Relaxed structures: Sn2GeSiO8

One point defect at a time was put into Sn2GeSiO8: Si-on-Sn antisite; Ge-on-Sn antisite. The perfect cell has 36 atoms. Its lattice was held, and the atoms relaxed.

A neutral Si-on-Sn antisite in Sn2GeSiO8 (C2/m), 36-atom cell, relaxed in r2SCAN (VASP):
36
Lattice="-4.4809 -3.0012 4.4979 4.5736 -3.0012 4.5905 0.0463 6.0024 4.5442" pbc="T T T"
Si 0.023 0 2.272
O 0.894 -1.375 3.043
O 0.802 1.389 3.145
O -1.359 -0.185 3.606
Si -2.217 -1.501 4.521
Sn 2.31 -1.501 4.567
Sn 2.312 1.523 4.597
O -3.075 -2.816 5.436
O -3.131 -0.199 5.359
O 1.327 -3.008 5.455
O 1.356 3.045 5.498
O 1.332 0.007 5.57
O -0.864 -1.417 5.901
O -0.71 4.613 5.944
O -0.799 1.457 5.999
O 3.726 -1.626 6.092
Ge 0.069 -3.001 6.816
Ge -4.431 -0.047 6.75
Si -0.009 -0.001 6.763
Ge 0.042 3.048 6.836
O 0.842 -1.428 7.605
O -3.589 1.544 7.587
O 1.003 -4.585 7.731
O 0.841 1.476 7.65
O -1.242 0.027 8.066
O 3.334 2.994 8.109
O -1.188 -2.995 8.177
O 3.31 -0.044 8.181
O -1.257 3.2 8.227
Sn 2.325 -1.581 9.086
Sn 2.354 1.479 9.082
Sn -2.14 1.581 9.091
O 1.427 -0.027 10.111
O -0.656 -1.476 10.526
O -0.657 1.428 10.572
Si 0.194 0.001 11.414

A neutral Si-on-Sn antisite in Sn2GeSiO8 (C2/m), 36-atom cell, relaxed in PBEsol (VASP):
36
Lattice="-4.4904 -3.0095 4.5104 4.5796 -3.0095 4.5995 0.0446 6.0191 4.555" pbc="T T T"
Si 0.022 0 2.277
O 0.897 -1.379 3.045
O 0.801 1.392 3.153
O -1.364 -0.187 3.614
Si -2.223 -1.505 4.533
Sn 2.312 -1.505 4.577
Sn 2.316 1.527 4.609
O -3.142 -0.199 5.368
O 1.321 -3.016 5.46
O -3.082 -2.822 5.451
O 1.354 3.053 5.509
O 1.337 0.007 5.581
O -0.87 -1.418 5.916
O -0.803 1.46 6.013
O -0.712 4.627 5.957
O 3.727 -1.63 6.11
Ge 0.067 -3.01 6.832
Ge -4.438 -0.046 6.77
Si -0.012 0 6.779
Ge 0.037 3.055 6.851
O 0.839 -1.429 7.619
O -3.598 1.55 7.607
O 1.003 -4.601 7.748
O 0.834 1.472 7.664
O -1.254 0.028 8.087
O 3.332 3.003 8.129
O -1.187 -3.003 8.205
O 3.315 -0.044 8.2
O -1.26 3.209 8.252
Sn 2.327 -1.586 9.104
Sn 2.353 1.482 9.1
Sn -2.148 1.586 9.116
O 1.432 -0.028 10.133
O -0.656 -1.472 10.555
O -0.661 1.429 10.601
Si 0.191 0 11.441

A neutral Ge-on-Sn antisite in Sn2GeSiO8 (C2/m), 36-atom cell, relaxed in r2SCAN (VASP):
36
Lattice="-4.4809 -3.0012 4.4979 4.5736 -3.0012 4.5905 0.0463 6.0024 4.5442" pbc="T T T"
Si 0.023 0 2.272
O 0.88 -1.395 3.06
O 0.818 1.404 3.129
O -1.318 -0.108 3.566
Ge -2.217 -1.501 4.521
Sn 2.31 -1.501 4.567
Sn 2.312 1.515 4.583
O -3.161 -0.119 5.387
O 1.327 -3.005 5.462
O -3.117 -2.893 5.476
O 1.35 3.029 5.49
O 1.341 0.006 5.567
O -0.827 -1.423 5.935
O -0.783 1.449 5.996
O -0.725 4.599 5.96
O 3.74 -1.606 6.074
Ge 0.069 -3.001 6.816
Ge -4.443 -0.031 6.761
Si 0.023 0.006 6.784
Ge 0.055 3.032 6.825
O 0.859 -1.424 7.614
O 0.862 1.454 7.645
O -3.606 1.552 7.59
O 0.966 -4.58 7.697
O -1.234 0.02 8.065
O 3.325 2.996 8.112
O -1.188 -2.997 8.171
O 3.317 -0.028 8.189
O -1.228 3.12 8.199
Sn 2.336 -1.552 9.094
Sn 2.354 1.486 9.096
Sn -2.151 1.552 9.083
O 1.419 -0.02 10.112
O -0.677 -1.454 10.531
O -0.674 1.424 10.563
Si 0.163 -0.006 11.393

A neutral Ge-on-Sn antisite in Sn2GeSiO8 (C2/m), 36-atom cell, relaxed in PBEsol (VASP):
36
Lattice="-4.4904 -3.0095 4.5104 4.5796 -3.0095 4.5995 0.0446 6.0191 4.555" pbc="T T T"
Si 0.022 0 2.277
O 0.881 -1.398 3.063
O 0.817 1.406 3.135
O -1.324 -0.109 3.576
Ge -2.223 -1.505 4.533
Sn 2.312 -1.505 4.577
Sn 2.315 1.52 4.594
O -3.172 -0.119 5.396
O 1.322 -3.014 5.467
O -3.122 -2.9 5.49
O 1.346 3.037 5.499
O 1.346 0.006 5.579
O -0.829 -1.424 5.954
O -0.787 1.451 6.012
O -0.728 4.613 5.975
O 3.743 -1.612 6.091
Ge 0.067 -3.01 6.832
Ge -4.451 -0.03 6.78
Si 0.02 0.006 6.8
Ge 0.05 3.039 6.841
O 0.857 -1.426 7.629
O -3.615 1.559 7.608
O 0.963 -4.595 7.711
O 0.857 1.454 7.66
O -1.245 0.02 8.086
O 3.323 3.004 8.131
O -1.188 -3.005 8.198
O 3.322 -0.027 8.21
O -1.23 3.129 8.224
Sn 2.337 -1.556 9.113
Sn 2.354 1.49 9.115
Sn -2.159 1.556 9.107
O 1.423 -0.02 10.134
O -0.679 -1.454 10.56
O -0.679 1.426 10.591
Si 0.159 -0.006 11.42
